Relaxed structures: Nb5O12

In Nb5O12, every Nb atom was replaced by V or Ta. Each began in the structure of Nb5O12, and the atoms and the lattice relaxed within its symmetry.

V5O12 (C2), spin-polarized, relaxed in PBE:
{"group": "C2", "cell": {"a": 10.045, "b": 8.767, "c": 5.955, "beta": 110.1}, "sites": [["O", "4c", 0.1041, 0.9211, 0.8262], ["O", "4c", 0.1244, 0.0826, 0.4529], ["O", "4c", 0.1287, 0.7665, 0.4589], ["O", "4c", 0.1314, 0.4979, 0.2004], ["O", "4c", 0.1584, 0.4854, 0.7047], ["O", "4c", 0.1761, 0.235, 0.9864], ["V", "2b", 0, 0.9225, 0.5], ["V", "4c", 0.1986, 0.5874, 0.4825], ["V", "4c", 0.216, 0.4119, 0.0079]]}

V5O12 (C2), held on the lattice of Nb5O12, spin-polarized, relaxed in PBE:
{"group": "C2", "cell": {"a": 11.504, "b": 7.962, "c": 6.619, "beta": 108.1}, "sites": [["O", "4c", 0.0862, 0.9282, 0.7879], ["O", "4c", 0.1122, 0.1085, 0.4609], ["O", "4c", 0.1461, 0.7447, 0.4753], ["O", "4c", 0.1849, 0.4791, 0.2354], ["O", "4c", 0.2256, 0.4765, 0.7394], ["O", "4c", 0.2297, 0.2291, 0.9976], ["V", "2b", 0, 0.9698, 0.5], ["V", "4c", 0.2275, 0.5723, 0.5028], ["V", "4c", 0.238, 0.9256, 0.9571]]}
